Computed properties of NaZnF3 (Pm-3m)

NaZnF3 was modelled from KZnF3 (Pm-3m) by replacing K by Na.

Quantum ESPRESSO relaxed the cell in PBEsol, with GBRV 1.5 ultrasoft PBEsol pseudopotentials, cutoffs of 45 Ry for the orbitals and 360 Ry for the density, and Gaussian smearing of 0.02 eV. That geometry also served for the hybrid HSE06@PBE (GPAW). A copy was also relaxed with the machine-learned potential PET-OMAD-S and r2SCAN (VASP).

Computing times, on virtual CPUs of a shared server
Method | k-points | One run
PBEsol (Quantum ESPRESSO) | 7×7×7 | 49 s on 1 CPU
r2SCAN (VASP) | 7×7×7 | not given
HSE06@PBE (GPAW) | 4×4×4 | not given
PET-OMAD-S | n/a | under 1 s on 1 CPU
One run is the wall time to compute the 5-atom cell from scratch, at fixed geometry with those k-points, plus any analysis of its bands, orbitals and charges, which differs between methods.

A machine-learned potential finds that this structure, once disturbed, distorts and gains at least 71 meV per atom.

The crystal is cubic (Pm-3m). Its primitive cell in extended XYZ format, in Å:
5
Lattice="3.9937 0 0 0 3.9937 0 0 0 3.9937" pbc="T T T"
F 0 1.997 1.997
F 1.997 0 1.997
F 1.997 1.997 0
Na 0 0 0
Zn 1.997 1.997 1.997

Zn has 6 F at 2.00 Å.

At 0 K, PBEsol finds it unstable, with imaginary vibration at the zone centre (down to 83i cm⁻¹).

Property | Method and value
Band gap (eV) | PBEsol gives 3.17, HSE06@PBE gives 5.71, r2SCAN gives 3.96
Formation energy (eV/atom) | PBEsol gives −2.433
Volume per atom (Å³) | PBEsol gives 12.74, PET-OMAD-S gives 12.74, r2SCAN gives 12.66
Bulk modulus (GPa) | PBEsol gives 82, PET-OMAD-S gives 82
Harmonic-mean electron mass (m_e) | PBEsol gives 0.458, r2SCAN gives 0.482
Long-wavelength refractive index | PBEsol gives 1.50
Shear modulus (GPa) | PBEsol gives 31, PET-OMAD-S gives 31

In PBEsol the gap is indirect; the valence edge is mainly F p and Zn d.